Orthorhombic Zn6Te5Se from first principles

This crystal was derived from ZnTe (P3121) by replacing 16.7% of the Te by Se in an ordered pattern.

Structure relaxed by r2SCAN in the program VASP. Also run on that structure: the hybrid HSE06 (VASP). Relaxed separately: PBEsol (GPAW).

Computing times, on virtual CPUs of a shared Intel Xeon server
Method | k-points | One run
r2SCAN (VASP) | 6×6×6 | not given
PBEsol (GPAW) | 6×6×6 | 5.3 min on 8 CPUs
HSE06 (VASP) | 3×3×3 | not given
One run is the wall time to compute the 12-atom cell from scratch, at fixed geometry with those k-points, plus any analysis of its bands, orbitals and charges, which differs between methods.

Spin-orbit coupling is left out of the properties listed below, though the crystal holds Te. Optical values are for the mean permittivity over polarisations, from direct transitions, broadened by 0.1 eV or more, and lack excitons, local fields and phonons. They have a k-mesh of their own (8×8×8), which can leave them a few per cent off. For HSE06 they come from the transitions of r2SCAN, all moved by the difference between the direct gaps, which can jump by a few tenths of an eV where that gap changes its k-point or its bands. The onset of absorption is not the band gap. In tests on known crystals, it was typically 23% too low in PBEsol and 8% too low in r2SCAN, but 9% too high with the hybrid HSE06. In tests on transparent crystals, the index at 589 nm was typically 11% too high in PBEsol and 6% too high in r2SCAN, and 3 or 4% off with the hybrid HSE06.

The crystal is orthorhombic (I222). Its primitive cell in extended XYZ format, in Å:
12
Lattice="-4.2751 0 0 0 7.3097 0 2.1375 -3.6548 -9.6019" pbc="T T T"
Zn 0 3.655 -6.451
Zn -2.138 0 -6.351
Zn -3.261 5.404 -3.137
Zn -1.014 1.906 -3.137
Zn -3.261 1.906 -0.063
Zn -1.014 5.404 -0.063
Se 0 3.655 -1.6
Te -2.138 0 -1.6
Te 1.04 -1.777 -8.036
Te -1.04 1.777 -8.036
Te -1.098 5.432 -4.767
Te -3.177 1.878 -4.767

Band gap (eV): r2SCAN gives 0.96, HSE06 gives 1.31, PBEsol gives 0.46
Formation energy (eV/atom): r2SCAN gives −0.440, PBEsol gives −0.309
Volume per atom (Å³): r2SCAN gives 25.00, PBEsol gives 24.14
Onset of strong absorption (10 per μm), in eV: r2SCAN gives 2.49, HSE06 gives 2.79, PBEsol gives 2.17
Reflectance at 589 nm (%): r2SCAN gives 34.8, HSE06 gives 31.8, PBEsol gives 41.9

In r2SCAN the gap is nearly direct in this ordered cell; the valence edge is mainly Te p; the conduction edge is mainly Zn s and Te s.

At 0 K, the machine-learned potential SevenNet-l3i5 finds no imaginary vibration in a supercell of 24 atoms. Its r2SCAN energy of mixing from ZnTe and ZnSe in the P6422 structure is +10 meV/atom.